Relaxed structures: Mg3Y3PdCuGa

The amount of Cd in Mg3Y3PdCuGa was varied, by putting it in place of one Cu atom in cells of 54 and 36 atoms. In each cell the atoms and the lattice relaxed.

Mg3Y3PdCuGa (P-6), relaxed in PBEsol:
{"group": "P-6", "cell": {"a": 7.408, "c": 4.024}, "sites": [["Cu", "1a", 0, 0, 0], ["Ga", "1d", "1/3", "2/3", 0.5], ["Mg", "3k", 0.0021, 0.7589, 0.5], ["Pd", "1f", "2/3", "1/3", 0.5], ["Y", "3j", 0.417, 0.0079, 0]]}

Mg3Y3PdCuGa (P-6), relaxed in HSE06:
{"group": "P-6", "cell": {"a": 7.5, "c": 4.083}, "sites": [["Cu", "1a", 0, 0, 0], ["Ga", "1d", "1/3", "2/3", 0.5], ["Mg", "3k", 0.0011, 0.7586, 0.5], ["Pd", "1f", "2/3", "1/3", 0.5], ["Y", "3j", 0.418, 0.0059, 0]]}

Cd substituting for Cu in Mg3Y3PdCuGa (P-6), 16.7% Cd, relaxed in r2SCAN:
{"group": "R3", "cell": {"a": 13.058, "c": 24.231}, "sites": [["Cd", "3a", 0, 0, 0.0002], ["Cu", "3a", 0, 0, 0.1673], ["Cu", "3a", 0, 0, 0.3324], ["Cu", "3a", 0, 0, 0.5005], ["Cu", "3a", 0, 0, 0.6674], ["Cu", "3a", 0, 0, 0.8322], ["Ga", "9b", 0.0003, 0.6667, 0.0835], ["Ga", "9b", 0.0004, 0.667, 0.583], ["Mg", "9b", 0.1589, 0.0807, 0.4165], ["Mg", "9b", 0.1599, 0.0816, 0.5844], ["Mg", "9b", 0.1604, 0.0814, 0.2489], ["Mg", "9b", 0.1614, 0.0824, 0.7498], ["Mg", "9b", 0.1651, 0.0839, 0.0879], ["Mg", "9b", 0.1653, 0.084, 0.9126], ["Pd", "9b", 0.0004, 0.3327, 0.4169], ["Pd", "9b", 0.0007, 0.3339, 0.2498], ["Y", "9b", 0.0508, 0.5202, 0.6667], ["Y", "9b", 0.0549, 0.5225, 0.8337], ["Y", "9b", 0.0556, 0.523, 0.3337], ["Y", "9b", 0.0587, 0.5258, 0.9997], ["Y", "9b", 0.0592, 0.5251, 0.5001], ["Y", "9b", 0.0607, 0.526, 0.1662]]}

Cd substituting for Cu in Mg3Y3PdCuGa (P-6), 16.7% Cd, relaxed in PBEsol:
{"group": "R3", "cell": {"a": 12.983, "c": 23.83}, "sites": [["Cd", "3a", 0, 0, 0.0002], ["Cu", "3a", 0, 0, 0.1671], ["Cu", "3a", 0, 0, 0.3324], ["Cu", "3a", 0, 0, 0.5005], ["Cu", "3a", 0, 0, 0.6674], ["Cu", "3a", 0, 0, 0.8324], ["Ga", "9b", 0, 0.6664, 0.2496], ["Ga", "9b", 0.0001, 0.667, 0.417], ["Mg", "9b", 0.1601, 0.0813, 0.4165], ["Mg", "9b", 0.1612, 0.0822, 0.5844], ["Mg", "9b", 0.1615, 0.082, 0.2488], ["Mg", "9b", 0.1626, 0.083, 0.7498], ["Mg", "9b", 0.1666, 0.0846, 0.0878], ["Mg", "9b", 0.1667, 0.0848, 0.9127], ["Pd", "9b", 0.0005, 0.3327, 0.4169], ["Pd", "9b", 0.0008, 0.3339, 0.2498], ["Y", "9b", 0.0515, 0.5198, 0.6667], ["Y", "9b", 0.0556, 0.522, 0.8336], ["Y", "9b", 0.0565, 0.5225, 0.3337], ["Y", "9b", 0.0593, 0.5251, 0.9997], ["Y", "9b", 0.0601, 0.5244, 0.5001], ["Y", "9b", 0.0615, 0.5254, 0.1662]]}

Cd substituting for Cu in Mg3Y3PdCuGa (P-6), 16.7% Cd, relaxed in HSE06:
{"group": "R3", "cell": {"a": 13.173, "c": 24.066}, "sites": [["Cd", "3a", 0, 0, 0.6668], ["Cu", "3a", 0, 0, 0.1672], ["Cu", "3a", 0, 0, 0.3342], ["Cu", "3a", 0, 0, 0.4989], ["Cu", "3a", 0, 0, 0.8339], ["Cu", "3a", 0, 0, 0.999], ["Ga", "9b", 0.0003, 0.6669, 0.2496], ["Ga", "9b", 0.0003, 0.6668, 0.7503], ["Mg", "9b", 0.1602, 0.081, 0.0831], ["Mg", "9b", 0.1611, 0.0819, 0.2511], ["Mg", "9b", 0.1617, 0.0819, 0.9156], ["Mg", "9b", 0.1627, 0.0829, 0.4165], ["Mg", "9b", 0.1663, 0.0842, 0.7545], ["Mg", "9b", 0.1665, 0.0845, 0.5793], ["Pd", "9b", 0.0001, 0.3327, 0.2498], ["Pd", "9b", 0.0003, 0.3327, 0.0835], ["Y", "9b", 0.0511, 0.5198, 0.3333], ["Y", "9b", 0.054, 0.5215, 0.5003], ["Y", "9b", 0.0546, 0.522, 0.0003], ["Y", "9b", 0.058, 0.5248, 0.6664], ["Y", "9b", 0.0584, 0.524, 0.1668], ["Y", "9b", 0.06, 0.5252, 0.8329]]}

Cd substituting for Cu in Mg3Y3PdCuGa (P-6), 25% Cd, relaxed in r2SCAN:
{"group": "P-6", "cell": {"a": 7.506, "c": 16.36}, "sites": [["Cd", "1a", 0, 0, 0], ["Cu", "1b", 0, 0, 0.5], ["Cu", "2g", 0, 0, 0.2532], ["Ga", "2h", "1/3", "2/3", 0.1277], ["Ga", "2h", "1/3", "2/3", 0.3767], ["Mg", "6l", 0.0009, 0.7543, 0.1327], ["Mg", "6l", 0.0026, 0.7601, 0.3765], ["Pd", "2i", "2/3", "1/3", 0.1273], ["Pd", "2i", "2/3", "1/3", 0.3765], ["Y", "3j", 0.4308, 0.0064, 0], ["Y", "3k", 0.4178, 0.0082, 0.5], ["Y", "6l", 0.4166, 0.0076, 0.2532]]}

Cd substituting for Cu in Mg3Y3PdCuGa (P-6), 25% Cd, relaxed in PBEsol:
{"group": "P-6", "cell": {"a": 7.445, "c": 16.159}, "sites": [["Cd", "1a", 0, 0, 0], ["Cu", "1b", 0, 0, 0.5], ["Cu", "2g", 0, 0, 0.2532], ["Ga", "2h", "1/3", "2/3", 0.128], ["Ga", "2h", "1/3", "2/3", 0.3769], ["Mg", "6l", 0.0008, 0.7527, 0.1327], ["Mg", "6l", 0.0025, 0.7585, 0.3765], ["Pd", "2i", "2/3", "1/3", 0.1274], ["Pd", "2i", "2/3", "1/3", 0.3765], ["Y", "3j", 0.4309, 0.0077, 0], ["Y", "3k", 0.4176, 0.0098, 0.5], ["Y", "6l", 0.4164, 0.009, 0.2533]]}

Cd substituting for Cu in Mg3Y3PdCuGa (P-6), 25% Cd, relaxed in HSE06:
{"group": "P-6", "cell": {"a": 7.536, "c": 16.393}, "sites": [["Cd", "1a", 0, 0, 0], ["Cu", "1b", 0, 0, 0.5], ["Cu", "2g", 0, 0, 0.2531], ["Ga", "2h", "1/3", "2/3", 0.1277], ["Ga", "2h", "1/3", "2/3", 0.3768], ["Mg", "6l", 0.0015, 0.7582, 0.3765], ["Mg", "6l", 0.2478, 0.2473, 0.1326], ["Pd", "2i", "2/3", "1/3", 0.1273], ["Pd", "2i", "2/3", "1/3", 0.3764], ["Y", "3j", 0.4309, 0.0059, 0], ["Y", "3k", 0.4192, 0.0079, 0.5], ["Y", "6l", 0.4177, 0.007, 0.2531]]}
